Relaxed structures: Cs2RuCl5Br

A uniaxial stress strained Cs2RuCl5Br along [100]. Positive strain is tensile. Indices refer to the conventional cell of the ordered crystal (I4mm). On the cubic axes of the simpler crystal in which Cl and Br aren't told apart, [100] is of the type <110>. The atoms and the rest of the lattice relaxed, so that the only stress is the imposed one.

Cs2RuCl5Br (I4mm), spin-polarized, relaxed in r2SCAN (VASP):
{"group": "I4mm", "cell": {"a": 7.363, "c": 10.275}, "sites": [["Br", "2a", 0, 0, 0.9934], ["Cl", "2a", 0, 0, 0.5203], ["Cl", "8c", 0.2246, 0.2246, 0.7499], ["Cs", "4b", 0, 0.5, 0.4999], ["Ru", "2a", 0, 0, 0.7501]]}

Cs2RuCl5Br (I4mm), spin-polarized, relaxed in PBEsol (Quantum ESPRESSO):
{"group": "I4mm", "cell": {"a": 7.268, "c": 10.014}, "sites": [["Br", "2a", 0, 0, 0.9965], ["Cl", "2a", 0, 0, 0.5177], ["Cl", "8c", 0.226, 0.226, 0.7499], ["Cs", "4b", 0, 0.5, 0.4997], ["Ru", "2a", 0, 0, 0.75]]}

Cs2RuCl5Br (I4mm), -1.5% uniaxial strain along [100], spin-polarized, relaxed in r2SCAN (VASP):
{"group": "Imm2", "cell": {"a": 7.252, "b": 7.373, "c": 10.343}, "sites": [["Br", "2a", 0, 0, 0.9918], ["Cl", "2a", 0, 0, 0.5218], ["Cl", "8e", 0.2278, 0.2244, 0.7499], ["Cs", "2b", 0, 0.5, 0.5016], ["Cs", "2b", 0, 0.5, 0.9983], ["Ru", "2a", 0, 0, 0.7501]]}

Cs2RuCl5Br (I4mm), -1.5% uniaxial strain along [100], spin-polarized, relaxed in PBEsol (Quantum ESPRESSO):
{"group": "Imm2", "cell": {"a": 7.159, "b": 7.279, "c": 10.083}, "sites": [["Br", "2a", 0, 0, 0.9949], ["Cl", "2a", 0, 0, 0.5191], ["Cl", "8e", 0.2292, 0.2257, 0.7499], ["Cs", "2b", 0, 0.5, 0.5013], ["Cs", "2b", 0, 0.5, 0.9981], ["Ru", "2a", 0, 0, 0.75]]}

Cs2RuCl5Br (I4mm), -0.75% uniaxial strain along [100], spin-polarized, relaxed in r2SCAN (VASP):
{"group": "Imm2", "cell": {"a": 7.307, "b": 7.367, "c": 10.308}, "sites": [["Br", "2a", 0, 0, 0.9926], ["Cl", "2a", 0, 0, 0.521], ["Cl", "8e", 0.2262, 0.2245, 0.7499], ["Cs", "2b", 0, 0.5, 0.5009], ["Cs", "2b", 0, 0.5, 0.9992], ["Ru", "2a", 0, 0, 0.75]]}

Cs2RuCl5Br (I4mm), -0.75% uniaxial strain along [100], spin-polarized, relaxed in PBEsol (Quantum ESPRESSO):
{"group": "Imm2", "cell": {"a": 7.214, "b": 7.274, "c": 10.048}, "sites": [["Br", "2a", 0, 0, 0.9957], ["Cl", "2a", 0, 0, 0.5184], ["Cl", "8e", 0.2276, 0.2258, 0.7499], ["Cs", "2b", 0, 0.5, 0.5005], ["Cs", "2b", 0, 0.5, 0.9989], ["Ru", "2a", 0, 0, 0.75]]}

Cs2RuCl5Br (I4mm), +0.75% uniaxial strain along [100], spin-polarized, relaxed in r2SCAN (VASP):
{"group": "Imm2", "cell": {"a": 7.357, "b": 7.417, "c": 10.241}, "sites": [["Br", "2a", 0, 0, 0.0059], ["Cl", "2a", 0, 0, 0.4804], ["Cl", "8e", 0.2248, 0.2231, 0.2501], ["Cs", "2b", 0, 0.5, 0.0008], ["Cs", "2b", 0, 0.5, 0.4993], ["Ru", "2a", 0, 0, 0.25]]}

Cs2RuCl5Br (I4mm), +0.75% uniaxial strain along [100], spin-polarized, relaxed in PBEsol (Quantum ESPRESSO):
{"group": "Imm2", "cell": {"a": 7.263, "b": 7.323, "c": 9.981}, "sites": [["Br", "2a", 0, 0, 0.0027], ["Cl", "2a", 0, 0, 0.483], ["Cl", "8e", 0.2261, 0.2244, 0.2501], ["Cs", "2b", 0, 0.5, 0.001], ["Cs", "2b", 0, 0.5, 0.4997], ["Ru", "2a", 0, 0, 0.25]]}

Cs2RuCl5Br (I4mm), +1.5% uniaxial strain along [100], spin-polarized, relaxed in r2SCAN (VASP):
{"group": "Imm2", "cell": {"a": 7.352, "b": 7.473, "c": 10.208}, "sites": [["Br", "2a", 0, 0, 0.0051], ["Cl", "2a", 0, 0, 0.4811], ["Cl", "8e", 0.2249, 0.2215, 0.2501], ["Cs", "2b", 0, 0.5, 0.0017], ["Cs", "2b", 0, 0.5, 0.4985], ["Ru", "2a", 0, 0, 0.25]]}

Cs2RuCl5Br (I4mm), +1.5% uniaxial strain along [100], spin-polarized, relaxed in PBEsol (Quantum ESPRESSO):
{"group": "Imm2", "cell": {"a": 7.257, "b": 7.377, "c": 9.946}, "sites": [["Br", "2a", 0, 0, 0.0019], ["Cl", "2a", 0, 0, 0.4838], ["Cl", "8e", 0.2263, 0.2229, 0.2501], ["Cs", "2b", 0, 0.5, 0.0018], ["Cs", "2b", 0, 0.5, 0.4989], ["Ru", "2a", 0, 0, 0.25]]}

Cs2RuCl5Br (I4mm), +1.5% uniaxial strain along [100], other dimensions held, spin-polarized, relaxed in r2SCAN (VASP):
{"group": "Imm2", "cell": {"a": 7.362, "b": 7.473, "c": 10.277}, "sites": [["Br", "2a", 0, 0, 0.0066], ["Cl", "2a", 0, 0, 0.4796], ["Cl", "8e", 0.2246, 0.2215, 0.2501], ["Cs", "2b", 0, 0.5, 0.0015], ["Cs", "2b", 0, 0.5, 0.4987], ["Ru", "2a", 0, 0, 0.25]]}

Cs2RuCl5Br (I4mm), +1.5% uniaxial strain along [100], other dimensions held, spin-polarized, relaxed in PBEsol (Quantum ESPRESSO):
{"group": "Imm2", "cell": {"a": 7.268, "b": 7.377, "c": 10.014}, "sites": [["Br", "2a", 0, 0, 0.0034], ["Cl", "2a", 0, 0, 0.4823], ["Cl", "8e", 0.2259, 0.2229, 0.2501], ["Cs", "2b", 0, 0.5, 0.0016], ["Cs", "2b", 0, 0.5, 0.4991], ["Ru", "2a", 0, 0, 0.25]]}
